Orthorhombic La3Rh4Sn4 from first principles

La3Rh4Sn4 was derived from La3Rh4Ge4 (Immm) by replacing Ge by Sn.

The geometry is from r2SCAN (VASP, 500 eV cutoff) under symmetry constraints. Values from PBEsol (Quantum ESPRESSO), the machine-learned potential PET-OMAD-S and BEEF-vdW (VASP) follow a separate relaxation.

Computing times, on virtual CPUs of a shared Intel Xeon server
Method | k-points | One run
r2SCAN (VASP) | 7×7×7 | not given
PBEsol (Quantum ESPRESSO) | 7×7×7 | 14 min on 16 CPUs
BEEF-vdW (VASP) | 7×7×7 | not given
LAK (VASP) | 7×7×7 | not given
PET-OMAD-S | n/a | under 1 s on 1 CPU
One run is the wall time to compute the 11-atom cell from scratch, at fixed geometry with those k-points, plus any analysis of its bands, orbitals and charges, which differs between methods.

A machine-learned potential finds that this structure, once disturbed, distorts and gains at least 9 meV per atom. BEEF-vdW is a GGA with nonlocal correlation for dispersion forces, fitted with surface chemistry in mind. The density of states is a broadened average over interpolated bands, and can be 20% or more from the value at the Fermi level itself.

{"space_group": "Immm (No. 71)", "abc_angstrom": [4.322, 4.481, 27.139], "angles": [90, 90, 90], "sites": [["Sn", "4i", 0, 0, 0.448], ["Sn", "4j", 0.5, 0, 0.1981], ["Rh", "4i", 0, 0, 0.2512], ["Rh", "4j", 0.5, 0, 0.1019], ["La", "2a", 0, 0, 0], ["La", "4j", 0, 0.5, 0.1457]]}

At 0 K, PET-OMAD-S finds it unstable, with imaginary vibration at the zone centre (down to 38i cm⁻¹).

Property | Method and value
Formation energy (eV/atom) | r2SCAN gives −0.815, PBEsol gives −0.732, PET-OMAD-S gives −0.756, BEEF-vdW gives −0.729
Volume per atom (Å³) | r2SCAN gives 23.89, PBEsol gives 23.06, PET-OMAD-S gives 22.60, BEEF-vdW gives 24.35
Density of states within 0.4 eV of E_F (states/eV per atom) | r2SCAN gives 0.59, PBEsol gives 0.66, BEEF-vdW gives 0.70

It has no band gap in r2SCAN.